Mg2NiN2 (Fmmm)

Mg2NiN2 was derived from Ca2NiN2 (I4/mmm) by replacing Ca by Mg.

The geometry is from r2SCAN (500 eV cutoff) under symmetry constraints. Values from the hybrid HSE06, PBEsol and the machine-learned potential SevenNet-l3i5 follow a separate relaxation.

Computing times, on virtual CPUs of a shared AMD EPYC server
Method | k-points | One run
r2SCAN | 7×7×7 | 68 s on 1 CPU
PBEsol | 7×7×7 | 46 s on 1 CPU
r2SCAN+rVV10 | 7×7×7 | 44 s on 1 CPU
HSE06 | 7×7×7 | 1.7 min on 8 CPUs
SevenNet-l3i5 | n/a | under 1 s on 1 CPU
PBEsol+DMFT (w2dynamics) | 14×14×14 | not given
One run is the wall time to compute the 10-atom cell from scratch, at fixed geometry with those k-points, plus any analysis of its bands, orbitals and charges, which differs between methods. DMFT's k-points and times are for primitive cells, which can have fewer atoms, and one run covers its bands and all the iterations of its loop.

To within 0.02 Å, the relaxed crystal has the higher symmetry I4/mmm. In a test of crystals so near a higher symmetry, about one in twenty had stopped over 1 meV per atom short of its minimum. The density of states is a broadened average over interpolated bands, and can be 20% or more from the value at the Fermi level itself. Bulk Mg2NiN2 was computed with one antiparallel order, which can lower its symmetry. At its relaxed geometry under PBEsol, the parallel order ends about 65 meV per magnetic atom higher, and no other order was tried. That test may not hold for r2SCAN, which finds much larger moments.

Property | r2SCAN | HSE06 | PBEsol | SevenNet-l3i5
Band gap (eV) | 0.17 | 2.05 | 0.00 | n/a
Formation energy (eV/atom) | −0.545 | −0.504 | −0.439 | −0.373
Volume per atom (Å³) | 11.34 | 11.47 | 11.15 | 11.61
Bulk modulus (GPa) | n/a | n/a | 124 | 102
Density of states within 0.4 eV of E_F (states/eV per atom) | n/a | n/a | 0.44 | n/a
Shear modulus (GPa) | n/a | n/a | 71 | 45
Debye temperature from elasticity (K) | n/a | n/a | 621 | 500

Dynamical mean-field theory (PBEsol+DMFT in w2dynamics; U = 8.9 eV and J = 0.93 eV on Ni d; a static U of 6 eV on N p) describes the paramagnet at 600 K. Such results depend on U and J, and some true Mott insulators stay metals. The paramagnet is a Fermi liquid. It has a mass enhancement of 1.6 and no large unscreened d moment.

At 0 K, r2SCAN finds no imaginary vibration at the zone centre, though SevenNet-l3i5 finds it unstable, with imaginary vibration at the zone centre (down to 27i cm⁻¹).

data_Mg2NiN2
_symmetry_space_group_name_H-M 'Fmmm'
_symmetry_Int_Tables_number 69
_cell_length_a 4.408
_cell_length_b 4.409
_cell_length_c 11.669
_cell_angle_alpha 90
_cell_angle_beta 90
_cell_angle_gamma 90
loop_
_atom_site_label
_atom_site_fract_x
_atom_site_fract_y
_atom_site_fract_z
N1 0 0 0.1507
Mg1 0 0 0.3371
Ni1 0 0 0